Computed properties of HfNbRu6 (P4/mmm)

HfNbRu6 was built from TaNbRu6 (P4/mmm; itself made from NbRu3 by substitution) by replacing Ta by Hf.

The geometry is from r2SCAN (VASP, 450 eV cutoff) under symmetry constraints. Values from PBEsol (Quantum ESPRESSO), the machine-learned potential PET-OMat-S and SCAN (VASP) follow a separate relaxation.

Computing times, on virtual CPUs of a shared server
Method | k-points | One run
r2SCAN (VASP) | 9×9×5 | not given
r2SCAN (GPAW) | 9×9×5 | 2.3 min on 8 CPUs
PBEsol (Quantum ESPRESSO) | 9×9×5 | not given
SCAN (VASP) | 9×9×5 | not given
PET-OMat-S | n/a | under 1 s on 1 CPU
One run is the wall time to compute the 8-atom cell from scratch, at fixed geometry with those k-points, plus any analysis of its bands, orbitals and charges, which differs between methods.

The density of states is a broadened average over interpolated bands, and can be 20% or more from the value at the Fermi level itself.

{"space_group": "P4/mmm (No. 123)", "abc_angstrom": [3.901, 3.901, 7.786], "angles": [90, 90, 90], "sites": [["Nb", "1b", 0, 0, 0.5], ["Ru", "1c", 0.5, 0.5, 0], ["Ru", "4i", 0, 0.5, 0.2566], ["Ru", "1d", 0.5, 0.5, 0.5], ["Hf", "1a", 0, 0, 0]]}

Method | Formation energy (eV/atom) | Volume per atom (Å³) | Bulk modulus (GPa) | Density of states at E_F (states/eV per atom)
r2SCAN | −0.193 | 14.82 | n/a | 1.15
PBEsol | −0.152 | 14.55 | n/a | 1.20
PET-OMat-S | −0.145 | 15.11 | 230 | n/a
SCAN | −0.161 | 14.52 | n/a | 1.15

It has no band gap in r2SCAN, and the states at the Fermi level are mainly Ru d.

At 0 K, PET-OMat-S finds no imaginary vibration in a supercell of 32 atoms.